Relaxed structures: AuAgSn4

The Ag and Au atoms of AuAgSn4 were arranged in different patterns on the sites that they share. All patterns used one cell of 24 atoms with 8 of these sites, and the atoms and the lattice relaxed.

AuAgSn4 (P4/mmm), relaxed in PBEsol (VASP):
{"group": "P4/mmm", "cell": {"a": 4.702, "c": 6.737}, "sites": [["Ag", "1a", 0, 0, 0], ["Au", "1d", 0.5, 0.5, 0.5], ["Sn", "4i", 0, 0.5, 0.2513]]}

AuAgSn4 (R-3m), relaxed in r2SCAN (VASP):
{"group": "R-3m", "cell": {"a": 4.627, "c": 24.609}, "sites": [["Ag", "3a", 0, 0, 0], ["Au", "3b", 0, 0, 0.5], ["Sn", "6c", 0, 0, 0.1202], ["Sn", "6c", 0, 0, 0.3801]]}

AuAgSn4 (R-3m), relaxed in PBEsol (VASP):
{"group": "R-3m", "cell": {"a": 4.617, "c": 24.143}, "sites": [["Ag", "3a", 0, 0, 0], ["Au", "3b", 0, 0, 0.5], ["Sn", "6c", 0, 0, 0.1215], ["Sn", "6c", 0, 0, 0.3783]]}

AuAgSn4 (Fd-3m), relaxed in PBEsol (VASP):
{"group": "Fd-3m", "origin": 2, "cell": {"a": 13.352}, "sites": [["Ag", "16c", 0, 0, 0], ["Au", "16d", 0, 0, 0.5], ["Sn", "8a", 0.125, 0.125, 0.125], ["Sn", "8b", 0.125, 0.125, 0.625], ["Sn", "48f", 0.1244, 0.375, 0.375]]}
